Relaxed structures: BiSbSeTe2

The amount of I in BiSbSeTe2 was varied, by putting it in place of one Te atom (next to 2 Bi and 1 Sb) in cells of 20 and 10 atoms. In each cell the atoms and the lattice relaxed.

BiSbSeTe2 (P2/m), relaxed in PBE+D3 (CP2K):
{"group": "P2/m", "cell": {"a": 7.46, "b": 4.3, "c": 10.49, "beta": 103.7}, "sites": [["Bi", "2n", 0.3911, 0.5, 0.6778], ["Sb", "2m", 0.106, 0, 0.323], ["Se", "1f", 0, 0.5, 0.5], ["Se", "1g", 0.5, 0, 0.5], ["Te", "2m", 0.2766, 0, 0.8521], ["Te", "2n", 0.2112, 0.5, 0.1531]]}

I substituting for Te (next to 2 Bi and 1 Sb) in BiSbSeTe2 (P2/m), 12.5% I, relaxed in r2SCAN+D3(BJ) (VASP):
20
Lattice="-4.2678 -7.3921 0 8.6364 -0.0582 -0.0004 -4.3019 -2.4444 10.1463" pbc="T T T"
Te 2.32 -6.268 1.547
Te 4.4 -2.54 1.513
Te -2.195 -6.143 1.619
Te -0.045 -2.419 1.619
Bi 0.074 -7.468 3.209
Bi 2.237 -3.722 3.209
Sb -4.264 -7.395 3.332
Sb -2.154 -3.685 3.309
Se 4.348 -4.936 5.071
Se 2.182 -1.26 5.078
Se 6.448 -1.297 5.071
Se 0.048 -4.956 5.202
Bi -2.091 -6.121 6.816
Sb 2.09 -6.135 6.799
Bi -0.013 -2.521 6.816
Sb 4.333 -2.502 6.833
Te 0.095 -7.409 8.529
Te 2.196 -3.77 8.529
Te -2.204 -3.656 8.599
I -4.236 -7.41 8.761

I substituting for Te (next to 2 Bi and 1 Sb) in BiSbSeTe2 (P2/m), 12.5% I, relaxed in PBE+D3(BJ) (VASP):
20
Lattice="-4.2832 -7.4188 0 8.6154 -0.0283 -0.0058 -4.3065 -2.4595 9.7677" pbc="T T T"
Te 4.376 -2.526 1.299
Te 2.288 -6.267 1.365
Te -2.219 -6.166 1.45
Te -0.053 -2.413 1.45
Bi 0.036 -7.47 3.04
Bi 2.204 -3.715 3.04
Sb -2.183 -3.685 3.108
Sb -4.294 -7.413 3.203
Se 4.313 -4.945 4.892
Se 2.175 -1.256 4.902
Se 6.439 -1.262 4.892
Se 0.029 -4.963 4.963
Sb 2.081 -6.147 6.543
Bi -2.092 -6.141 6.611
Bi -0.011 -2.537 6.611
Sb 4.317 -2.492 6.645
Te 0.073 -7.435 8.337
Te 2.192 -3.764 8.337
Te -2.198 -3.677 8.431
I -4.316 -7.4 8.495

I substituting for Te (next to 2 Bi and 1 Sb) in BiSbSeTe2 (P2/m), 12.5% I, relaxed in PBE+D3 (CP2K):
20
Lattice="-4.3298 -7.4995 0 8.7241 -0.0372 0.0005 -4.3507 -2.4878 10.1525" pbc="T T T"
Te 2.301 -6.328 1.545
Te 4.418 -2.551 1.497
Te -2.215 -6.239 1.606
Te -0.034 -2.461 1.606
Bi 0.049 -7.56 3.229
Bi 2.242 -3.762 3.229
Sb -4.332 -7.498 3.336
Sb -2.188 -3.737 3.275
Se 4.381 -5.008 5.081
Se 2.198 -1.269 5.089
Se 6.528 -1.29 5.081
Se 0.029 -5.016 5.179
Bi -2.117 -6.211 6.82
Sb 2.112 -6.219 6.791
Bi -0.01 -2.561 6.82
Sb 4.373 -2.525 6.857
Te 0.074 -7.51 8.549
Te 2.211 -3.809 8.549
Te -2.214 -3.721 8.62
I -4.317 -7.507 8.772

I substituting for Te (next to 2 Bi and 1 Sb) in BiSbSeTe2 (P2/m), 25% I, relaxed in r2SCAN+D3(BJ) (VASP):
10
Lattice="-2.1084 -3.6519 0 -6.7395 3.891 0.049 2.3039 -1.3302 -10.0627" pbc="T T T"
Te 0.175 -0.101 -8.531
Te -4.446 0.132 -8.369
Bi -2.049 -1.252 -6.924
Sb -4.451 2.57 -6.685
Se 0.076 -2.478 -5.01
Se -2.217 1.28 -4.891
Bi -4.405 0.108 -3.376
Sb -0.132 0.076 -3.317
Te -2.167 -1.184 -1.609
I -4.465 2.578 -1.381

I substituting for Te (next to 2 Bi and 1 Sb) in BiSbSeTe2 (P2/m), 25% I, relaxed in PBE+D3(BJ) (VASP):
10
Lattice="-2.1047 -3.6454 0 -6.7036 3.8703 0.1043 2.3552 -1.3598 -9.7451" pbc="T T T"
Te 0.222 -0.128 -8.389
Te -4.38 0.098 -8.159
Bi -2.024 -1.262 -6.717
Sb -4.415 2.549 -6.47
Se 0.107 -2.492 -4.83
Se -2.158 1.246 -4.734
Sb -0.072 0.042 -3.175
Bi -4.331 0.07 -3.176
Te -2.117 -1.208 -1.41
I -4.483 2.588 -1.197

I substituting for Te (next to 2 Bi and 1 Sb) in BiSbSeTe2 (P2/m), 25% I, relaxed in PBE+D3 (CP2K):
10
Lattice="-2.1825 -3.7802 0 -6.6792 3.8563 0.0099 2.2395 -1.293 -10.0467" pbc="T T T"
Te 0.074 -0.043 -8.535
Te -4.479 0.066 -8.399
Bi -2.14 -1.285 -6.887
Sb -4.461 2.576 -6.744
Se 0.018 -2.531 -4.997
Se -2.227 1.286 -4.918
Bi -4.38 0.009 -3.38
Sb -0.101 0.058 -3.324
Te -2.182 -1.26 -1.609
I -4.437 2.562 -1.397
